Relaxed structures: W3Mo5N8

A uniaxial stress strained W3Mo5N8 along [001]. Positive strain is tensile. Indices refer to the conventional cell of the ordered crystal (C2/m). On the hexagonal axes of the simpler crystal in which Mo and W aren't told apart, [001] is of the type <10-10>. The atoms and the rest of the lattice relaxed, so that the only stress is the imposed one.

W3Mo5N8 (C2/m), unstable to distortion according to a learned potential, relaxed in r2SCAN:
{"group": "C2/m", "cell": {"a": 12.447, "b": 2.845, "c": 9.872, "beta": 113.49}, "sites": [["Mo", "2b", 0, 0.5, 0], ["Mo", "4i", 0.0018, 0, 0.7511], ["Mo", "4i", 0.2495, 0.5, 0.1172], ["N", "4i", 0.1232, 0, 0.4806], ["N", "4i", 0.1234, 0, 0.9789], ["N", "4i", 0.1281, 0.5, 0.7275], ["N", "4i", 0.1281, 0.5, 0.2315], ["W", "2d", 0, 0.5, 0.5], ["W", "4i", 0.2484, 0, 0.3804]]}

W3Mo5N8 (C2/m), unstable to distortion according to a learned potential, relaxed in PBEsol:
{"group": "C2/m", "cell": {"a": 12.373, "b": 2.827, "c": 9.8, "beta": 113.33}, "sites": [["Mo", "2b", 0, 0.5, 0], ["Mo", "4i", 0.0021, 0, 0.7517], ["Mo", "4i", 0.2492, 0.5, 0.1235], ["N", "4i", 0.1249, 0, 0.9792], ["N", "4i", 0.125, 0.5, 0.2301], ["N", "4i", 0.1251, 0, 0.4804], ["N", "4i", 0.1258, 0.5, 0.727], ["W", "2d", 0, 0.5, 0.5], ["W", "4i", 0.2484, 0, 0.3737]]}

W3Mo5N8 (C2/m), -2% uniaxial strain along [001], relaxed in PBEsol:
{"group": "C2/m", "cell": {"a": 12.38, "b": 2.844, "c": 9.604, "beta": 112.83}, "sites": [["Mo", "2b", 0, 0.5, 0], ["Mo", "4i", 0.0018, 0, 0.7516], ["Mo", "4i", 0.2492, 0.5, 0.1236], ["N", "4i", 0.1249, 0, 0.9808], ["N", "4i", 0.125, 0, 0.482], ["N", "4i", 0.1251, 0.5, 0.2318], ["N", "4i", 0.1256, 0.5, 0.7289], ["W", "2d", 0, 0.5, 0.5], ["W", "4i", 0.2486, 0, 0.3736]]}

W3Mo5N8 (C2/m), -1% uniaxial strain along [001], relaxed in PBEsol:
{"group": "C2/m", "cell": {"a": 12.377, "b": 2.836, "c": 9.702, "beta": 113.08}, "sites": [["Mo", "2b", 0, 0.5, 0], ["Mo", "4i", 0.0019, 0, 0.7516], ["Mo", "4i", 0.2492, 0.5, 0.1236], ["N", "4i", 0.1249, 0, 0.98], ["N", "4i", 0.125, 0, 0.4812], ["N", "4i", 0.1251, 0.5, 0.231], ["N", "4i", 0.1257, 0.5, 0.728], ["W", "2d", 0, 0.5, 0.5], ["W", "4i", 0.2485, 0, 0.3736]]}

W3Mo5N8 (C2/m), +1% uniaxial strain along [001], relaxed in r2SCAN:
{"group": "C2/m", "cell": {"a": 12.443, "b": 2.839, "c": 9.971, "beta": 113.78}, "sites": [["Mo", "2b", 0, 0.5, 0], ["Mo", "4i", 0.0018, 0, 0.751], ["Mo", "4i", 0.2496, 0.5, 0.1154], ["N", "4i", 0.1228, 0, 0.48], ["N", "4i", 0.1231, 0, 0.9782], ["N", "4i", 0.1289, 0.5, 0.727], ["N", "4i", 0.129, 0.5, 0.2311], ["W", "2d", 0, 0.5, 0.5], ["W", "4i", 0.2483, 0, 0.3822]]}

W3Mo5N8 (C2/m), +1% uniaxial strain along [001], relaxed in PBEsol:
{"group": "C2/m", "cell": {"a": 12.369, "b": 2.819, "c": 9.898, "beta": 113.58}, "sites": [["Mo", "2b", 0, 0.5, 0], ["Mo", "4i", 0.0022, 0, 0.7517], ["Mo", "4i", 0.2491, 0.5, 0.1234], ["N", "4i", 0.1249, 0, 0.9783], ["N", "4i", 0.125, 0.5, 0.2293], ["N", "4i", 0.125, 0, 0.4796], ["N", "4i", 0.1259, 0.5, 0.7261], ["W", "2d", 0, 0.5, 0.5], ["W", "4i", 0.2483, 0, 0.3737]]}

W3Mo5N8 (C2/m), +2% uniaxial strain along [001], relaxed in r2SCAN:
{"group": "C2/m", "cell": {"a": 12.439, "b": 2.833, "c": 10.07, "beta": 114.06}, "sites": [["Mo", "2b", 0, 0.5, 0], ["Mo", "4i", 0.0018, 0, 0.751], ["Mo", "4i", 0.2497, 0.5, 0.1145], ["N", "4i", 0.1226, 0, 0.4793], ["N", "4i", 0.1229, 0, 0.9775], ["N", "4i", 0.1292, 0.5, 0.7263], ["N", "4i", 0.1293, 0.5, 0.2306], ["W", "2d", 0, 0.5, 0.5], ["W", "4i", 0.2482, 0, 0.383]]}

W3Mo5N8 (C2/m), +2% uniaxial strain along [001], relaxed in PBEsol:
{"group": "C2/m", "cell": {"a": 12.364, "b": 2.812, "c": 9.996, "beta": 113.82}, "sites": [["Mo", "2b", 0, 0.5, 0], ["Mo", "4i", 0.0023, 0, 0.7518], ["Mo", "4i", 0.2491, 0.5, 0.1233], ["N", "4i", 0.1249, 0, 0.9776], ["N", "4i", 0.125, 0.5, 0.2286], ["N", "4i", 0.125, 0, 0.4789], ["N", "4i", 0.126, 0.5, 0.7251], ["W", "2d", 0, 0.5, 0.5], ["W", "4i", 0.2482, 0, 0.3738]]}

W3Mo5N8 (C2/m), +2% uniaxial strain along [001], other dimensions held, relaxed in r2SCAN:
{"group": "C2/m", "cell": {"a": 12.487, "b": 2.845, "c": 10.07, "beta": 113.91}, "sites": [["Mo", "2b", 0, 0.5, 0], ["Mo", "4i", 0.0018, 0, 0.7509], ["Mo", "4i", 0.2497, 0.5, 0.1142], ["N", "4i", 0.1226, 0, 0.4797], ["N", "4i", 0.1229, 0, 0.9778], ["N", "4i", 0.1293, 0.5, 0.7267], ["N", "4i", 0.1296, 0.5, 0.2312], ["W", "2d", 0, 0.5, 0.5], ["W", "4i", 0.2482, 0, 0.3834]]}

W3Mo5N8 (C2/m), +2% uniaxial strain along [001], other dimensions held, relaxed in PBEsol:
{"group": "C2/m", "cell": {"a": 12.412, "b": 2.827, "c": 9.996, "beta": 113.74}, "sites": [["Mo", "2b", 0, 0.5, 0], ["Mo", "4i", 0.0023, 0, 0.7517], ["Mo", "4i", 0.2491, 0.5, 0.1231], ["N", "4i", 0.1248, 0, 0.9779], ["N", "4i", 0.125, 0, 0.4793], ["N", "4i", 0.1252, 0.5, 0.2291], ["N", "4i", 0.126, 0.5, 0.7255], ["W", "2d", 0, 0.5, 0.5], ["W", "4i", 0.2482, 0, 0.374]]}
